Tetragonal RuRh2Pt from first principles

The starting structure is a calculated one from the Alexandria database (agm003165845).

We optimised the atoms and lattice with plane-wave r2SCAN in VASP, keeping the symmetry. For comparison we relaxed it with PBEsol (GPAW) and the machine-learned potential MACE-MPA-0.

Computing times, on virtual CPUs of a shared Intel Xeon server
Method | k-points | One run
r2SCAN (VASP) | 13×13×5 | not given
r2SCAN (GPAW) | 13×13×5 | 75 s on 6 CPUs
PBEsol (GPAW) | 13×13×5 | 67 s on 2 CPUs
TM (VASP) | 13×13×5 | not given
MACE-MPA-0 | n/a | under 1 s on 1 CPU
One run is the wall time to compute the 4-atom cell from scratch, at fixed geometry with those k-points, plus any analysis of its bands, orbitals and charges, which differs between methods.

The Fermi velocity is from interpolated bands, which at times puts it 10 to 20% too low. The density of states is a broadened average over interpolated bands, and can be 20% or more from the value at the Fermi level itself.

Tetragonal, P4mm (No. 99), with a = 2.701 Å, c = 7.724 Å
Ru 1a (0, 0, 0.000)
Rh 1a (0, 0, 0.487), 1b (1/2, 1/2, 0.238)
Pt 1b (1/2, 1/2, 0.747)

Property | Method and value
Formation energy (eV/atom) | r2SCAN gives 0.001, PBEsol gives 0.004, MACE-MPA-0 gives 0.005
Volume per atom (Å³) | r2SCAN gives 14.09, PBEsol gives 13.89, MACE-MPA-0 gives 14.42
Bulk modulus (GPa) | PBEsol gives 302, MACE-MPA-0 gives 283
Density of states at E_F (states/eV per atom) | r2SCAN gives 1.14, PBEsol gives 1.16
Shear modulus (GPa) | PBEsol gives 170, MACE-MPA-0 gives 140
Debye temperature from elasticity (K) | PBEsol gives 464, MACE-MPA-0 gives 424
Highest phonon at Γ (cm⁻¹) | PBEsol gives 242, MACE-MPA-0 gives 194
Mean Fermi velocity (10⁵ m/s) | r2SCAN gives 4.6, PBEsol gives 4.4

It has no band gap in r2SCAN, and the states at the Fermi level are mainly Rh d and Ru d.

At 0 K, PBEsol finds no imaginary vibration at the zone centre.